Relaxed structures: GeSiCSn

In GeSiCSn, every Ge atom was replaced by Nb, Pt or Pb. Each began in the structure of GeSiCSn, and the atoms and the lattice relaxed within its symmetry.

GeSiCSn (P3m1), unstable to distortion according to a learned potential, relaxed in PBE:
{"group": "P3m1", "cell": {"a": 3.352, "c": 15.145}, "sites": [["C", "1a", 0, 0, 0.2388], ["C", "1c", "2/3", "1/3", 0.0338], ["Ge", "1b", "1/3", "2/3", 0.831], ["Ge", "1c", "2/3", "1/3", 0.4566], ["Si", "1a", 0, 0, 0.3605], ["Si", "1b", "1/3", "2/3", 0.9955], ["Sn", "1c", "2/3", "1/3", 0.1803], ["Sn", "1c", "2/3", "1/3", 0.6555]]}

NbSiCSn (P3m1), unstable to distortion according to a learned potential, relaxed in PBE:
{"group": "P3m1", "cell": {"a": 3.198, "c": 15.486}, "sites": [["C", "1a", 0, 0, 0.2391], ["C", "1c", "2/3", "1/3", 0.0322], ["Nb", "1b", "1/3", "2/3", 0.8186], ["Nb", "1c", "2/3", "1/3", 0.4776], ["Si", "1a", 0, 0, 0.3558], ["Si", "1b", "1/3", "2/3", 0.9913], ["Sn", "1c", "2/3", "1/3", 0.1749], ["Sn", "1c", "2/3", "1/3", 0.6625]]}

PtSiCSn (P3m1), unstable to distortion according to a learned potential, relaxed in PBE:
{"group": "P3m1", "cell": {"a": 3.315, "c": 14.027}, "sites": [["C", "1a", 0, 0, 0.2456], ["C", "1c", "2/3", "1/3", 0.0228], ["Pt", "1b", "1/3", "2/3", 0.809], ["Pt", "1c", "2/3", "1/3", 0.4707], ["Si", "1a", 0, 0, 0.3756], ["Si", "1b", "1/3", "2/3", 0.9791], ["Sn", "1c", "2/3", "1/3", 0.1807], ["Sn", "1c", "2/3", "1/3", 0.6685]]}

PbSiCSn (P3m1), unstable to distortion according to a learned potential, relaxed in PBE:
{"group": "P3m1", "cell": {"a": 3.329, "c": 17.732}, "sites": [["C", "1a", 0, 0, 0.2204], ["C", "1c", "2/3", "1/3", 0.0425], ["Pb", "1b", "1/3", "2/3", 0.8498], ["Pb", "1c", "2/3", "1/3", 0.4745], ["Si", "1a", 0, 0, 0.3238], ["Si", "1b", "1/3", "2/3", 0.0102], ["Sn", "1c", "2/3", "1/3", 0.1691], ["Sn", "1c", "2/3", "1/3", 0.6617]]}

PbSiCSn (P3m1), held on the lattice of GeSiCSn, relaxed in PBE:
{"group": "P3m1", "cell": {"a": 3.352, "c": 15.147}, "sites": [["C", "1a", 0, 0, 0.2268], ["C", "1c", "2/3", "1/3", 0.0316], ["Pb", "1b", "1/3", "2/3", 0.8291], ["Pb", "1c", "2/3", "1/3", 0.476], ["Si", "1a", 0, 0, 0.3455], ["Si", "1b", "1/3", "2/3", 0.0007], ["Sn", "1c", "2/3", "1/3", 0.1742], ["Sn", "1c", "2/3", "1/3", 0.6679]]}
